Relaxed structures: B6P3AsSb2

In B6P3AsSb2, every As atom was replaced by N or Bi. Each began in the structure of B6P3AsSb2, and the atoms and the lattice relaxed within its symmetry.

B6P3AsSb2 (P3m1), relaxed in GAM (VASP):
{"group": "P3m1", "cell": {"a": 3.399, "c": 16.714}, "sites": [["As", "1a", 0, 0, 0.9582], ["B", "1a", 0, 0, 0.3393], ["B", "1a", 0, 0, 0.8359], ["B", "1b", "1/3", "2/3", 0.4937], ["B", "1b", "1/3", "2/3", 0.9993], ["B", "1c", "2/3", "1/3", 0.1871], ["B", "1c", "2/3", "1/3", 0.6475], ["P", "1a", 0, 0, 0.4567], ["P", "1b", "1/3", "2/3", 0.6114], ["P", "1c", "2/3", "1/3", 0.302], ["Sb", "1b", "1/3", "2/3", 0.1349], ["Sb", "1c", "2/3", "1/3", 0.7842]]}

B6P3AsSb2 (P3m1), relaxed in LAK (VASP):
{"group": "P3m1", "cell": {"a": 3.443, "c": 16.911}, "sites": [["As", "1a", 0, 0, 0.9582], ["B", "1a", 0, 0, 0.3397], ["B", "1a", 0, 0, 0.8362], ["B", "1b", "1/3", "2/3", 0.4938], ["B", "1b", "1/3", "2/3", 0.9989], ["B", "1c", "2/3", "1/3", 0.1878], ["B", "1c", "2/3", "1/3", 0.647], ["P", "1a", 0, 0, 0.4562], ["P", "1b", "1/3", "2/3", 0.6107], ["P", "1c", "2/3", "1/3", 0.302], ["Sb", "1b", "1/3", "2/3", 0.1352], ["Sb", "1c", "2/3", "1/3", 0.7843]]}

B6P3NSb2 (P3m1), unstable to distortion according to a learned potential, relaxed in r2SCAN (VASP):
{"group": "P3m1", "cell": {"a": 3.319, "c": 16.252}, "sites": [["B", "1a", 0, 0, 0.3363], ["B", "1a", 0, 0, 0.8582], ["B", "1b", "1/3", "2/3", 0.4962], ["B", "1b", "1/3", "2/3", 0.983], ["B", "1c", "2/3", "1/3", 0.1793], ["B", "1c", "2/3", "1/3", 0.655], ["N", "1a", 0, 0, 0.9524], ["P", "1a", 0, 0, 0.457], ["P", "1b", "1/3", "2/3", 0.6173], ["P", "1c", "2/3", "1/3", 0.2969], ["Sb", "1b", "1/3", "2/3", 0.1221], ["Sb", "1c", "2/3", "1/3", 0.7962]]}

B6P3NSb2 (P3m1), unstable to distortion according to a learned potential, relaxed in PBEsol (VASP):
{"group": "P3m1", "cell": {"a": 3.302, "c": 16.221}, "sites": [["B", "1a", 0, 0, 0.3365], ["B", "1a", 0, 0, 0.8587], ["B", "1b", "1/3", "2/3", 0.4962], ["B", "1b", "1/3", "2/3", 0.9823], ["B", "1c", "2/3", "1/3", 0.1798], ["B", "1c", "2/3", "1/3", 0.6548], ["N", "1a", 0, 0, 0.9527], ["P", "1a", 0, 0, 0.4573], ["P", "1b", "1/3", "2/3", 0.6173], ["P", "1c", "2/3", "1/3", 0.2974], ["Sb", "1b", "1/3", "2/3", 0.1214], ["Sb", "1c", "2/3", "1/3", 0.7956]]}

B6P3NSb2 (P3m1), unstable to distortion according to a learned potential, relaxed in LAK (VASP):
{"group": "P3m1", "cell": {"a": 3.348, "c": 16.369}, "sites": [["B", "1a", 0, 0, 0.3364], ["B", "1a", 0, 0, 0.8578], ["B", "1b", "1/3", "2/3", 0.496], ["B", "1b", "1/3", "2/3", 0.9835], ["B", "1c", "2/3", "1/3", 0.1797], ["B", "1c", "2/3", "1/3", 0.6547], ["N", "1a", 0, 0, 0.9519], ["P", "1a", 0, 0, 0.4568], ["P", "1b", "1/3", "2/3", 0.617], ["P", "1c", "2/3", "1/3", 0.297], ["Sb", "1b", "1/3", "2/3", 0.1228], ["Sb", "1c", "2/3", "1/3", 0.7964]]}

B6P3BiSb2 (P3m1), relaxed in PBEsol (VASP):
{"group": "P3m1", "cell": {"a": 3.485, "c": 17.137}, "sites": [["B", "1a", 0, 0, 0.3423], ["B", "1a", 0, 0, 0.8223], ["B", "1b", "1/3", "2/3", 0.0147], ["B", "1b", "1/3", "2/3", 0.4914], ["B", "1c", "2/3", "1/3", 0.1942], ["B", "1c", "2/3", "1/3", 0.6398], ["Bi", "1a", 0, 0, 0.9585], ["P", "1a", 0, 0, 0.4565], ["P", "1b", "1/3", "2/3", 0.6058], ["P", "1c", "2/3", "1/3", 0.3068], ["Sb", "1b", "1/3", "2/3", 0.1443], ["Sb", "1c", "2/3", "1/3", 0.7735]]}

B6P3BiSb2 (P3m1), relaxed in GAM (VASP):
{"group": "P3m1", "cell": {"a": 3.489, "c": 17.164}, "sites": [["B", "1a", 0, 0, 0.3416], ["B", "1a", 0, 0, 0.8216], ["B", "1b", "1/3", "2/3", 0.0155], ["B", "1b", "1/3", "2/3", 0.4915], ["B", "1c", "2/3", "1/3", 0.1933], ["B", "1c", "2/3", "1/3", 0.6406], ["Bi", "1a", 0, 0, 0.9595], ["P", "1a", 0, 0, 0.456], ["P", "1b", "1/3", "2/3", 0.606], ["P", "1c", "2/3", "1/3", 0.3057], ["Sb", "1b", "1/3", "2/3", 0.1446], ["Sb", "1c", "2/3", "1/3", 0.7742]]}

B6P3BiSb2 (P3m1), relaxed in LAK (VASP):
{"group": "P3m1", "cell": {"a": 3.538, "c": 17.369}, "sites": [["B", "1a", 0, 0, 0.3423], ["B", "1a", 0, 0, 0.8213], ["B", "1b", "1/3", "2/3", 0.0151], ["B", "1b", "1/3", "2/3", 0.4916], ["B", "1c", "2/3", "1/3", 0.1941], ["B", "1c", "2/3", "1/3", 0.6402], ["Bi", "1a", 0, 0, 0.9599], ["P", "1a", 0, 0, 0.4555], ["P", "1b", "1/3", "2/3", 0.6051], ["P", "1c", "2/3", "1/3", 0.3058], ["Sb", "1b", "1/3", "2/3", 0.1449], ["Sb", "1c", "2/3", "1/3", 0.7742]]}
